Relaxed structures: Pt5PdGe2Si

In Pt5PdGe2Si, every Pd atom was replaced by Ru or Ir. Each began in the structure of Pt5PdGe2Si, and the atoms and the lattice relaxed within its symmetry.

Pt5PdGe2Si (Amm2), relaxed in LDA (VASP):
{"group": "Amm2", "cell": {"a": 3.542, "b": 11.356, "c": 6.559}, "sites": [["Ge", "4d", 0, 0.1681, 0.4997], ["Pd", "2b", 0.5, 0, 0.613], ["Pt", "2a", 0, 0, 0.2652], ["Pt", "4d", 0, 0.1304, 0.8666], ["Pt", "4e", 0.5, 0.1912, 0.1949], ["Si", "2b", 0.5, 0, 0.9994]]}

Pt5PdGe2Si (Amm2), relaxed in OFR2 (VASP):
{"group": "Amm2", "cell": {"a": 3.597, "b": 11.395, "c": 6.555}, "sites": [["Ge", "4d", 0, 0.1689, 0.5012], ["Pd", "2b", 0.5, 0, 0.3868], ["Pt", "2a", 0, 0, 0.7353], ["Pt", "4d", 0, 0.1301, 0.1336], ["Pt", "4e", 0.5, 0.1905, 0.804], ["Si", "2b", 0.5, 0, 0.0003]]}

Pt5PdGe2Si (Amm2), relaxed in HSE06 (our DFT code):
{"group": "Amm2", "cell": {"a": 3.58, "b": 11.409, "c": 6.563}, "sites": [["Ge", "4d", 0, 0.1685, 0.5011], ["Pd", "2b", 0.5, 0, 0.3896], ["Pt", "2a", 0, 0, 0.7372], ["Pt", "4d", 0, 0.1298, 0.1326], ["Pt", "4e", 0.5, 0.1919, 0.8028], ["Si", "2b", 0.5, 0, 0.0002]]}

Pt5RuGe2Si (Amm2), relaxed in LDA (VASP):
{"group": "Amm2", "cell": {"a": 3.661, "b": 10.349, "c": 7.004}, "sites": [["Ge", "4d", 0, 0.1486, 0.5164], ["Pt", "2a", 0, 0, 0.2467], ["Pt", "4d", 0, 0.1381, 0.8786], ["Pt", "4e", 0.5, 0.2098, 0.1691], ["Ru", "2b", 0.5, 0, 0.6302], ["Si", "2b", 0.5, 0, 0.995]]}

Pt5RuGe2Si (Amm2), relaxed in r2SCAN (our DFT code):
{"group": "Amm2", "cell": {"a": 3.711, "b": 10.399, "c": 7.057}, "sites": [["Ge", "4d", 0, 0.1491, 0.5187], ["Pt", "2a", 0, 0, 0.251], ["Pt", "4d", 0, 0.1377, 0.8787], ["Pt", "4e", 0.5, 0.2106, 0.1639], ["Ru", "2b", 0.5, 0, 0.6307], ["Si", "2b", 0.5, 0, 0.9957]]}

Pt5IrGe2Si (Amm2), relaxed in LDA (VASP):
{"group": "Amm2", "cell": {"a": 3.69, "b": 10.361, "c": 7.003}, "sites": [["Ge", "4d", 0, 0.1462, 0.5156], ["Ir", "2b", 0.5, 0, 0.6383], ["Pt", "2a", 0, 0, 0.243], ["Pt", "4d", 0, 0.141, 0.8792], ["Pt", "4e", 0.5, 0.2083, 0.1665], ["Si", "2b", 0.5, 0, 0.996]]}

Pt5IrGe2Si (Amm2), relaxed in r2SCAN (our DFT code):
{"group": "Amm2", "cell": {"a": 3.748, "b": 10.366, "c": 7.067}, "sites": [["Ge", "4d", 0, 0.145, 0.5189], ["Ir", "2b", 0.5, 0, 0.6412], ["Pt", "2a", 0, 0, 0.2449], ["Pt", "4d", 0, 0.1417, 0.8795], ["Pt", "4e", 0.5, 0.2092, 0.1606], ["Si", "2b", 0.5, 0, 0.9958]]}

Pt5IrGe2Si (Amm2), relaxed in OFR2 (VASP):
{"group": "Amm2", "cell": {"a": 3.728, "b": 10.356, "c": 7.057}, "sites": [["Ge", "4d", 0, 0.1449, 0.5177], ["Ir", "2b", 0.5, 0, 0.6412], ["Pt", "2a", 0, 0, 0.243], ["Pt", "4d", 0, 0.142, 0.8794], ["Pt", "4e", 0.5, 0.2091, 0.1627], ["Si", "2b", 0.5, 0, 0.9963]]}

Pt5IrGe2Si (Amm2), relaxed in HSE06 (our DFT code):
{"group": "Amm2", "cell": {"a": 3.706, "b": 10.465, "c": 6.985}, "sites": [["Ge", "4d", 0, 0.1495, 0.517], ["Ir", "2b", 0.5, 0, 0.6323], ["Pt", "2a", 0, 0, 0.2514], ["Pt", "4d", 0, 0.1385, 0.8785], ["Pt", "4e", 0.5, 0.2076, 0.1648], ["Si", "2b", 0.5, 0, 0.9959]]}
